Relaxed structures: NiAg2Al3

One point defect at a time was put into NiAg2Al3: Al vacancy (3-fold site); Ni vacancy; Al interstitial. The perfect cell has 24 atoms. Its lattice was held, and the atoms relaxed.

NiAg2Al3 (P-6m2), relaxed in r2SCAN (VASP):
{"group": "P-6m2", "cell": {"a": 2.876, "c": 12.552}, "sites": [["Ag", "2h", "1/3", "2/3", 0.3222], ["Al", "1f", "2/3", "1/3", 0.5], ["Al", "2i", "2/3", "1/3", 0.142], ["Ni", "1c", "1/3", "2/3", 0]]}

NiAg2Al3 (P-6m2), relaxed in PBEsol (VASP):
{"group": "P-6m2", "cell": {"a": 2.876, "c": 12.44}, "sites": [["Ag", "2i", "2/3", "1/3", 0.3227], ["Al", "1d", "1/3", "2/3", 0.5], ["Al", "2h", "1/3", "2/3", 0.1429], ["Ni", "1e", "2/3", "1/3", 0]]}

A neutral Al vacancy (3-fold site) in NiAg2Al3 (P-6m2), 24-atom cell, relaxed in r2SCAN (VASP):
{"group": "P3m1", "cell": {"a": 5.751, "c": 12.552}, "sites": [["Ag", "1c", "2/3", "1/3", 0.3222], ["Ag", "1c", "2/3", "1/3", 0.6794], ["Ag", "3d", 0.1667, 0.3334, 0.3199], ["Ag", "3d", 0.1669, 0.3338, 0.6778], ["Al", "1b", "1/3", "2/3", 0.4964], ["Al", "1b", "1/3", "2/3", 0.8593], ["Al", "3d", 0.3317, 0.1658, 0.4993], ["Al", "3d", 0.3319, 0.166, 0.1419], ["Al", "3d", 0.3331, 0.1665, 0.8602], ["Ni", "1c", "2/3", "1/3", 0.003], ["Ni", "3d", 0.1668, 0.3337, 0.9997]]}

A neutral Al vacancy (3-fold site) in NiAg2Al3 (P-6m2), 24-atom cell, relaxed in PBEsol (VASP):
{"group": "P3m1", "cell": {"a": 5.753, "c": 12.44}, "sites": [["Ag", "1b", "1/3", "2/3", 0.3232], ["Ag", "1b", "1/3", "2/3", 0.679], ["Ag", "3d", 0.3329, 0.1665, 0.3201], ["Ag", "3d", 0.3329, 0.1665, 0.6774], ["Al", "1a", 0, 0, 0.4962], ["Al", "1a", 0, 0, 0.8579], ["Al", "3d", 0.5004, 0.0008, 0.8597], ["Al", "3d", 0.5004, 0.0008, 0.143], ["Al", "3d", 0.5009, 0.0018, 0.4992], ["Ni", "1b", "1/3", "2/3", 0.0026], ["Ni", "3d", 0.3304, 0.1652, 0.9999]]}

A neutral Ni vacancy in NiAg2Al3 (P-6m2), 24-atom cell, relaxed in r2SCAN (VASP):
{"group": "P-6m2", "cell": {"a": 5.751, "c": 12.552}, "sites": [["Ag", "2g", 0, 0, 0.3188], ["Ag", "6n", 0.0009, 0.5005, 0.3213], ["Al", "1f", "2/3", "1/3", 0.5], ["Al", "2i", "2/3", "1/3", 0.1432], ["Al", "3k", 0.1658, 0.3317, 0.5], ["Al", "6n", 0.1627, 0.3254, 0.1358], ["Ni", "3j", 0.5035, 0.007, 0]]}

A neutral Ni vacancy in NiAg2Al3 (P-6m2), 24-atom cell, relaxed in PBEsol (VASP):
{"group": "P-6m2", "cell": {"a": 5.753, "c": 12.44}, "sites": [["Ag", "2g", 0, 0, 0.3187], ["Ag", "6n", 0.0013, 0.5006, 0.3218], ["Al", "1f", "2/3", "1/3", 0.5], ["Al", "2i", "2/3", "1/3", 0.145], ["Al", "3k", 0.1655, 0.3311, 0.5], ["Al", "6n", 0.1622, 0.3244, 0.1358], ["Ni", "3j", 0.5049, 0.0097, 0]]}

A neutral Al interstitial in NiAg2Al3 (P-6m2), 24-atom cell, relaxed in r2SCAN (VASP):
{"group": "Amm2", "cell": {"a": 12.552, "b": 5.751, "c": 9.961}, "sites": [["Ag", "4c", 0.3256, 0, 0.6967], ["Ag", "4c", 0.3339, 0, 0.1991], ["Ag", "8f", 0.3215, 0.2486, 0.9515], ["Al", "2a", 0, 0, 0.7764], ["Al", "2b", 0.5, 0, 0.0298], ["Al", "2b", 0.5, 0, 0.5302], ["Al", "4c", 0.1309, 0, 0.5484], ["Al", "4c", 0.1326, 0, 0.0096], ["Al", "4e", 0.5, 0.245, 0.7853], ["Al", "8f", 0.1617, 0.2269, 0.276], ["Ni", "4d", 0, 0.1995, 0.1449], ["Ni", "4d", 0, 0.2047, 0.4135]]}

A neutral Al interstitial in NiAg2Al3 (P-6m2), 24-atom cell, relaxed in PBEsol (VASP):
{"group": "Amm2", "cell": {"a": 12.44, "b": 5.753, "c": 9.964}, "sites": [["Ag", "4c", 0.3261, 0, 0.3036], ["Ag", "4c", 0.3349, 0, 0.8012], ["Ag", "8f", 0.322, 0.2486, 0.0483], ["Al", "2a", 0, 0, 0.2234], ["Al", "2b", 0.5, 0, 0.47], ["Al", "2b", 0.5, 0, 0.9706], ["Al", "4c", 0.132, 0, 0.4516], ["Al", "4c", 0.1335, 0, 0.9905], ["Al", "4e", 0.5, 0.2446, 0.2144], ["Al", "8f", 0.1629, 0.2262, 0.7241], ["Ni", "4d", 0, 0.1993, 0.8552], ["Ni", "4d", 0, 0.2042, 0.5864]]}
